Relaxed structures: Se

A uniaxial stress strained pure Se along [11-20]. Positive strain is tensile. The atoms and the rest of the lattice relaxed, so that the only stress is the imposed one.

Se (P3121), relaxed in PBE+D3+SOC (SIESTA) (doubtful: it relaxed to a cell whose proportions differ from the given one's by over 8%):
{"group": "P3_121", "cell": {"a": 4.065, "c": 5.22}, "sites": [["Se", "3a", 0, 0.2569, "2/3"]]}

Se (P3121), -1% uniaxial strain along [11-20], relaxed in r2SCAN+D3(BJ) (VASP) (doubtful):
{"group": "C2", "cell": {"a": 7.509, "b": 4.273, "c": 5.028, "beta": 90.29}, "sites": [["Se", "2a", 0, 0.2285, 0], ["Se", "4c", 0.1133, 0.8858, 0.6669]]}

Se (P3121), -1% uniaxial strain along [11-20], relaxed in LDA (GPAW) (doubtful: it relaxed to a cell whose proportions differ from the given one's by over 8%):
{"group": "C2", "cell": {"a": 6.827, "b": 3.892, "c": 5.137, "beta": 90.25}, "sites": [["Se", "2a", 0, 0.2591, 0], ["Se", "4c", 0.1284, 0.8705, 0.6667]]}

Se (P3121), -1% uniaxial strain along [11-20], relaxed in PBE+D3+SOC (SIESTA) (doubtful: it relaxed to a cell whose proportions differ from the given one's by over 8%):
{"group": "C2", "cell": {"a": 7.066, "b": 4.026, "c": 5.23, "beta": 90.28}, "sites": [["Se", "2a", 0, 0.2586, 0], ["Se", "4c", 0.1282, 0.8707, 0.6667]]}

Se (P3121), +1% uniaxial strain along [11-20], relaxed in r2SCAN+D3(BJ) (VASP) (doubtful):
{"group": "C2", "cell": {"a": 7.441, "b": 4.359, "c": 5.016, "beta": 90.32}, "sites": [["Se", "2a", 0, 0.7744, 0], ["Se", "4c", 0.1137, 0.1128, 0.3336]]}

Se (P3121), +1% uniaxial strain along [11-20], relaxed in LDA (GPAW) (doubtful: it relaxed to a cell whose proportions differ from the given one's by over 8%):
{"group": "C2", "cell": {"a": 6.79, "b": 3.971, "c": 5.115, "beta": 90.25}, "sites": [["Se", "2a", 0, 0.7446, 0], ["Se", "4c", 0.1287, 0.1277, 0.3333]]}

Se (P3121), +1% uniaxial strain along [11-20], relaxed in PBE+D3+SOC (SIESTA) (doubtful: it relaxed to a cell whose proportions differ from the given one's by over 8%):
{"group": "C2", "cell": {"a": 7.024, "b": 4.108, "c": 5.209, "beta": 90.28}, "sites": [["Se", "2a", 0, 0.7451, 0], ["Se", "4c", 0.1284, 0.1275, 0.3334]]}

Se (P3121), +2% uniaxial strain along [11-20], relaxed in r2SCAN+D3(BJ) (VASP) (doubtful):
{"group": "C2", "cell": {"a": 7.408, "b": 4.403, "c": 5.009, "beta": 90.63}, "sites": [["Se", "2a", 0, 0.7757, 0], ["Se", "4c", 0.1139, 0.1121, 0.3339]]}

Se (P3121), +2% uniaxial strain along [11-20], relaxed in LDA (GPAW) (doubtful: it relaxed to a cell whose proportions differ from the given one's by over 8%):
{"group": "C2", "cell": {"a": 6.774, "b": 4.01, "c": 5.102, "beta": 90.51}, "sites": [["Se", "2a", 0, 0.7464, 0], ["Se", "4c", 0.1288, 0.1268, 0.3335]]}

Se (P3121), +2% uniaxial strain along [11-20], relaxed in PBE+D3+SOC (SIESTA) (doubtful: it relaxed to a cell whose proportions differ from the given one's by over 8%):
{"group": "C2", "cell": {"a": 7.003, "b": 4.148, "c": 5.197, "beta": 90.58}, "sites": [["Se", "2a", 0, 0.7466, 0], ["Se", "4c", 0.1285, 0.1267, 0.3335]]}

Se (P3121), +2% uniaxial strain along [11-20], other dimensions held, relaxed in r2SCAN+D3(BJ) (VASP) (doubtful):
{"group": "C2", "cell": {"a": 7.476, "b": 4.403, "c": 5.02, "beta": 90.0}, "sites": [["Se", "2a", 0, 0.7772, 0], ["Se", "4c", 0.1131, 0.1114, 0.3328]]}

Se (P3121), +2% uniaxial strain along [11-20], other dimensions held, relaxed in LDA (GPAW) (doubtful: it relaxed to a cell whose proportions differ from the given one's by over 8%):
{"group": "C2", "cell": {"a": 6.809, "b": 4.01, "c": 5.125, "beta": 90.0}, "sites": [["Se", "2a", 0, 0.7487, 0], ["Se", "4c", 0.128, 0.1256, 0.3327]]}

Se (P3121), +2% uniaxial strain along [11-20], other dimensions held, relaxed in PBE+D3+SOC (SIESTA) (doubtful: it relaxed to a cell whose proportions differ from the given one's by over 8%):
{"group": "C2", "cell": {"a": 7.044, "b": 4.148, "c": 5.218, "beta": 90.0}, "sites": [["Se", "2a", 0, 0.7491, 0], ["Se", "4c", 0.1278, 0.1255, 0.3328]]}
